Relaxed structures: AgAl4

A uniaxial stress strained AgAl4 along [11-20]. Positive strain is tensile. Indices refer to the conventional cell of the ordered crystal (R-3m). On the cubic axes of the simpler crystal in which Al and Ag aren't told apart, [11-20] is of the type <110>. The atoms and the rest of the lattice relaxed, so that the only stress is the imposed one.

AgAl4 (R-3m), relaxed in LDA (VASP):
{"group": "R-3m", "cell": {"a": 2.866, "c": 33.486}, "sites": [["Ag", "3a", 0, 0, 0], ["Al", "6c", 0, 0, 0.2001], ["Al", "6c", 0, 0, 0.3994]]}

AgAl4 (R-3m), relaxed in OFR2 (VASP):
{"group": "R-3m", "cell": {"a": 2.867, "c": 33.787}, "sites": [["Ag", "3a", 0, 0, 0], ["Al", "6c", 0, 0, 0.2], ["Al", "6c", 0, 0, 0.3999]]}

AgAl4 (R-3m), relaxed in HSEsol (our DFT code):
{"group": "R-3m", "cell": {"a": 2.871, "c": 33.964}, "sites": [["Ag", "3a", 0, 0, 0], ["Al", "6c", 0, 0, 0.2003], ["Al", "6c", 0, 0, 0.3996]]}

AgAl4 (R-3m), -2% uniaxial strain along [11-20], relaxed in r2SCAN (our DFT code):
{"group": "C2/m", "cell": {"a": 5.005, "b": 2.816, "c": 11.541, "beta": 98.54}, "sites": [["Ag", "2a", 0, 0, 0], ["Al", "4i", 0.0983, 0.5, 0.7997], ["Al", "4i", 0.1993, 0, 0.5998]]}

AgAl4 (R-3m), -2% uniaxial strain along [11-20], relaxed in PBEsol (our DFT code):
{"group": "C2/m", "cell": {"a": 5.02, "b": 2.827, "c": 11.499, "beta": 98.6}, "sites": [["Ag", "2a", 0, 0, 0], ["Al", "4i", 0.0991, 0.5, 0.8017], ["Al", "4i", 0.1996, 0, 0.6005]]}

AgAl4 (R-3m), -2% uniaxial strain along [11-20], relaxed in HSE06 (our DFT code):
{"group": "C2/m", "cell": {"a": 5.023, "b": 2.833, "c": 11.621, "beta": 98.35}, "sites": [["Ag", "2a", 0, 0, 0], ["Al", "4i", 0.099, 0.5, 0.8], ["Al", "4i", 0.2002, 0, 0.6008]]}

AgAl4 (R-3m), -2% uniaxial strain along [11-20], relaxed in HSEsol (our DFT code):
{"group": "C2/m", "cell": {"a": 4.988, "b": 2.814, "c": 11.541, "beta": 98.37}, "sites": [["Ag", "2a", 0, 0, 0], ["Al", "4i", 0.0996, 0.5, 0.8014], ["Al", "4i", 0.2002, 0, 0.6013]]}

AgAl4 (R-3m), -1% uniaxial strain along [11-20], relaxed in r2SCAN (our DFT code):
{"group": "C2/m", "cell": {"a": 4.989, "b": 2.845, "c": 11.495, "beta": 98.38}, "sites": [["Ag", "2a", 0, 0, 0], ["Al", "4i", 0.0993, 0.5, 0.7995], ["Al", "4i", 0.1998, 0, 0.5996]]}

AgAl4 (R-3m), -1% uniaxial strain along [11-20], relaxed in PBEsol (our DFT code):
{"group": "C2/m", "cell": {"a": 5.006, "b": 2.856, "c": 11.444, "beta": 98.48}, "sites": [["Ag", "2a", 0, 0, 0], ["Al", "4i", 0.0999, 0.5, 0.8014], ["Al", "4i", 0.1999, 0, 0.6003]]}

AgAl4 (R-3m), -1% uniaxial strain along [11-20], relaxed in HSE06 (our DFT code):
{"group": "C2/m", "cell": {"a": 5.014, "b": 2.862, "c": 11.558, "beta": 98.33}, "sites": [["Ag", "2a", 0, 0, 0], ["Al", "4i", 0.0994, 0.5, 0.7997], ["Al", "4i", 0.2003, 0, 0.6006]]}

AgAl4 (R-3m), -1% uniaxial strain along [11-20], relaxed in HSEsol (our DFT code):
{"group": "C2/m", "cell": {"a": 4.981, "b": 2.842, "c": 11.477, "beta": 98.33}, "sites": [["Ag", "2a", 0, 0, 0], ["Al", "4i", 0.1, 0.5, 0.8011], ["Al", "4i", 0.2003, 0, 0.601]]}

AgAl4 (R-3m), +1% uniaxial strain along [11-20], relaxed in r2SCAN (our DFT code):
{"group": "C2/m", "cell": {"a": 4.972, "b": 2.902, "c": 11.402, "beta": 98.27}, "sites": [["Ag", "2a", 0, 0, 0], ["Al", "4i", 0.1004, 0.5, 0.7992], ["Al", "4i", 0.1999, 0, 0.5994]]}

AgAl4 (R-3m), +1% uniaxial strain along [11-20], relaxed in PBEsol (our DFT code):
{"group": "C2/m", "cell": {"a": 4.989, "b": 2.913, "c": 11.344, "beta": 98.36}, "sites": [["Ag", "2a", 0, 0, 0], ["Al", "4i", 0.1009, 0.5, 0.8012], ["Al", "4i", 0.2002, 0, 0.6001]]}

AgAl4 (R-3m), +1% uniaxial strain along [11-20], relaxed in HSE06 (our DFT code):
{"group": "C2/m", "cell": {"a": 5.005, "b": 2.919, "c": 11.495, "beta": 98.36}, "sites": [["Ag", "2a", 0, 0, 0], ["Al", "4i", 0.1004, 0.5, 0.7998], ["Al", "4i", 0.2001, 0, 0.6006]]}

AgAl4 (R-3m), +1% uniaxial strain along [11-20], relaxed in HSEsol (our DFT code):
{"group": "C2/m", "cell": {"a": 4.969, "b": 2.9, "c": 11.413, "beta": 98.34}, "sites": [["Ag", "2a", 0, 0, 0], ["Al", "4i", 0.1009, 0.5, 0.8012], ["Al", "4i", 0.2004, 0, 0.601]]}

AgAl4 (R-3m), +2% uniaxial strain along [11-20], relaxed in r2SCAN (our DFT code):
{"group": "C2/m", "cell": {"a": 4.959, "b": 2.931, "c": 11.37, "beta": 98.23}, "sites": [["Ag", "2a", 0, 0, 0], ["Al", "4i", 0.1009, 0.5, 0.7994], ["Al", "4i", 0.2001, 0, 0.5994]]}

AgAl4 (R-3m), +2% uniaxial strain along [11-20], relaxed in PBEsol (our DFT code):
{"group": "C2/m", "cell": {"a": 4.979, "b": 2.942, "c": 11.308, "beta": 98.28}, "sites": [["Ag", "2a", 0, 0, 0], ["Al", "4i", 0.1015, 0.5, 0.8014], ["Al", "4i", 0.2003, 0, 0.6001]]}

AgAl4 (R-3m), +2% uniaxial strain along [11-20], relaxed in LDA (VASP):
{"group": "C2/m", "cell": {"a": 4.951, "b": 2.923, "c": 11.2, "beta": 98.34}, "sites": [["Ag", "2a", 0, 0, 0], ["Al", "4i", 0.1015, 0.5, 0.802], ["Al", "4i", 0.2003, 0, 0.6002]]}

AgAl4 (R-3m), +2% uniaxial strain along [11-20], relaxed in OFR2 (VASP):
{"group": "C2/m", "cell": {"a": 4.948, "b": 2.924, "c": 11.312, "beta": 98.29}, "sites": [["Ag", "2a", 0, 0, 0], ["Al", "4i", 0.1017, 0.5, 0.8003], ["Al", "4i", 0.2004, 0, 0.5998]]}

AgAl4 (R-3m), +2% uniaxial strain along [11-20], relaxed in HSE06 (our DFT code):
{"group": "C2/m", "cell": {"a": 5.007, "b": 2.948, "c": 11.449, "beta": 98.37}, "sites": [["Ag", "2a", 0, 0, 0], ["Al", "4i", 0.1009, 0.5, 0.7999], ["Al", "4i", 0.2001, 0, 0.6006]]}

AgAl4 (R-3m), +2% uniaxial strain along [11-20], relaxed in HSEsol (our DFT code):
{"group": "C2/m", "cell": {"a": 4.963, "b": 2.929, "c": 11.386, "beta": 98.36}, "sites": [["Ag", "2a", 0, 0, 0], ["Al", "4i", 0.1012, 0.5, 0.8014], ["Al", "4i", 0.2004, 0, 0.6011]]}

AgAl4 (R-3m), +2% uniaxial strain along [11-20], other dimensions held, relaxed in r2SCAN (our DFT code):
{"group": "C2/m", "cell": {"a": 4.977, "b": 2.931, "c": 11.442, "beta": 98.34}, "sites": [["Ag", "2a", 0, 0, 0], ["Al", "4i", 0.1008, 0.5, 0.7994], ["Al", "4i", 0.2002, 0, 0.5995]]}

AgAl4 (R-3m), +2% uniaxial strain along [11-20], other dimensions held, relaxed in PBEsol (our DFT code):
{"group": "C2/m", "cell": {"a": 4.996, "b": 2.942, "c": 11.381, "beta": 98.41}, "sites": [["Ag", "2a", 0, 0, 0], ["Al", "4i", 0.1015, 0.5, 0.8015], ["Al", "4i", 0.2003, 0, 0.6002]]}

AgAl4 (R-3m), +2% uniaxial strain along [11-20], other dimensions held, relaxed in HSE06 (our DFT code):
{"group": "C2/m", "cell": {"a": 5.006, "b": 2.948, "c": 11.527, "beta": 98.32}, "sites": [["Ag", "2a", 0, 0, 0], ["Al", "4i", 0.1008, 0.5, 0.7999], ["Al", "4i", 0.2001, 0, 0.6007]]}

AgAl4 (R-3m), +2% uniaxial strain along [11-20], other dimensions held, relaxed in HSEsol (our DFT code):
{"group": "C2/m", "cell": {"a": 4.973, "b": 2.929, "c": 11.442, "beta": 98.33}, "sites": [["Ag", "2a", 0, 0, 0], ["Al", "4i", 0.1011, 0.5, 0.8014], ["Al", "4i", 0.2004, 0, 0.6011]]}
